Relaxed structures: Ge2As2Te5

In Ge2As2Te5, one Ge atom in 8 was replaced by Al or In. All runs used one cell of 36 atoms, in which the atoms and the lattice relaxed.

In substituting for Ge in Ge2As2Te5 (P-3m1), 1 in 8, relaxed in rev-vdW-DF2 (VASP):
{"group": "P3m1", "cell": {"a": 8.317, "c": 16.619}, "sites": [["As", "1b", "1/3", "2/3", 0.1798], ["As", "1b", "1/3", "2/3", 0.8198], ["As", "3d", 0.3324, 0.1662, 0.1753], ["As", "3d", 0.3371, 0.1685, 0.8277], ["Ge", "1c", "2/3", "1/3", 0.3923], ["Ge", "3d", 0.0011, 0.5006, 0.6085], ["Ge", "3d", 0.1671, 0.3343, 0.3915], ["In", "1a", 0, 0, 0.6055], ["Te", "1a", 0, 0, 0.2876], ["Te", "1a", 0, 0, 0.9188], ["Te", "1b", "1/3", "2/3", 0.4992], ["Te", "1c", "2/3", "1/3", 0.0818], ["Te", "1c", "2/3", "1/3", 0.7118], ["Te", "3d", 0.002, 0.501, 0.2869], ["Te", "3d", 0.1669, 0.3337, 0.0822], ["Te", "3d", 0.1706, 0.3412, 0.7132], ["Te", "3d", 0.3402, 0.1701, 0.4967], ["Te", "3d", 0.5003, 0.0007, 0.9192]]}
